Relaxed structures: HgMgS2

A uniaxial stress strained HgMgS2 along [0001]. Positive strain is tensile. The atoms and the rest of the lattice relaxed, so that the only stress is the imposed one.

HgMgS2 (P3m1), relaxed in BLYP (SIESTA):
{"group": "P3m1", "cell": {"a": 4.236, "c": 6.889}, "sites": [["Hg", "1c", "2/3", "1/3", 0.0049], ["Mg", "1a", 0, 0, 0.4945], ["S", "1a", 0, 0, 0.8603], ["S", "1c", "2/3", "1/3", 0.3903]]}

HgMgS2 (P3m1), -2% uniaxial strain along [0001], relaxed in PBE (VASP):
{"group": "P3m1", "cell": {"a": 4.172, "c": 6.574}, "sites": [["Hg", "1c", "2/3", "1/3", 0.0011], ["Mg", "1a", 0, 0, 0.4904], ["S", "1a", 0, 0, 0.865], ["S", "1c", "2/3", "1/3", 0.3935]]}

HgMgS2 (P3m1), -2% uniaxial strain along [0001], relaxed in BLYP (SIESTA):
{"group": "P3m1", "cell": {"a": 4.26, "c": 6.751}, "sites": [["Hg", "1c", "2/3", "1/3", 0.0022], ["Mg", "1a", 0, 0, 0.4919], ["S", "1a", 0, 0, 0.8626], ["S", "1c", "2/3", "1/3", 0.3933]]}

HgMgS2 (P3m1), -1% uniaxial strain along [0001], relaxed in PBE (VASP):
{"group": "P3m1", "cell": {"a": 4.159, "c": 6.641}, "sites": [["Hg", "1c", "2/3", "1/3", 0.0027], ["Mg", "1a", 0, 0, 0.4919], ["S", "1a", 0, 0, 0.8637], ["S", "1c", "2/3", "1/3", 0.3916]]}

HgMgS2 (P3m1), -1% uniaxial strain along [0001], relaxed in BLYP (SIESTA):
{"group": "P3m1", "cell": {"a": 4.248, "c": 6.82}, "sites": [["Hg", "1c", "2/3", "1/3", 0.0036], ["Mg", "1a", 0, 0, 0.4933], ["S", "1a", 0, 0, 0.8614], ["S", "1c", "2/3", "1/3", 0.3917]]}

HgMgS2 (P3m1), +1% uniaxial strain along [0001], relaxed in PBE (VASP):
{"group": "P3m1", "cell": {"a": 4.135, "c": 6.775}, "sites": [["Hg", "1c", "2/3", "1/3", 0.0058], ["Mg", "1a", 0, 0, 0.4947], ["S", "1a", 0, 0, 0.8613], ["S", "1c", "2/3", "1/3", 0.3883]]}

HgMgS2 (P3m1), +1% uniaxial strain along [0001], relaxed in BLYP (SIESTA):
{"group": "P3m1", "cell": {"a": 4.224, "c": 6.958}, "sites": [["Hg", "1c", "2/3", "1/3", 0.0062], ["Mg", "1a", 0, 0, 0.4957], ["S", "1a", 0, 0, 0.8593], ["S", "1c", "2/3", "1/3", 0.3888]]}

HgMgS2 (P3m1), +2% uniaxial strain along [0001], relaxed in PBE (VASP):
{"group": "P3m1", "cell": {"a": 4.123, "c": 6.842}, "sites": [["Hg", "1c", "2/3", "1/3", 0.0072], ["Mg", "1a", 0, 0, 0.4959], ["S", "1a", 0, 0, 0.8602], ["S", "1c", "2/3", "1/3", 0.3867]]}

HgMgS2 (P3m1), +2% uniaxial strain along [0001], relaxed in BLYP (SIESTA):
{"group": "P3m1", "cell": {"a": 4.213, "c": 7.027}, "sites": [["Hg", "1c", "2/3", "1/3", 0.0073], ["Mg", "1a", 0, 0, 0.4968], ["S", "1a", 0, 0, 0.8584], ["S", "1c", "2/3", "1/3", 0.3875]]}

HgMgS2 (P3m1), +2% uniaxial strain along [0001], other dimensions held, relaxed in PBE (VASP):
{"group": "P3m1", "cell": {"a": 4.147, "c": 6.842}, "sites": [["Hg", "1c", "2/3", "1/3", 0.0062], ["Mg", "1a", 0, 0, 0.4955], ["S", "1a", 0, 0, 0.8611], ["S", "1c", "2/3", "1/3", 0.3873]]}

HgMgS2 (P3m1), +2% uniaxial strain along [0001], other dimensions held, relaxed in BLYP (SIESTA):
{"group": "P3m1", "cell": {"a": 4.236, "c": 7.027}, "sites": [["Hg", "1c", "2/3", "1/3", 0.0065], ["Mg", "1a", 0, 0, 0.4965], ["S", "1a", 0, 0, 0.8592], ["S", "1c", "2/3", "1/3", 0.3879]]}
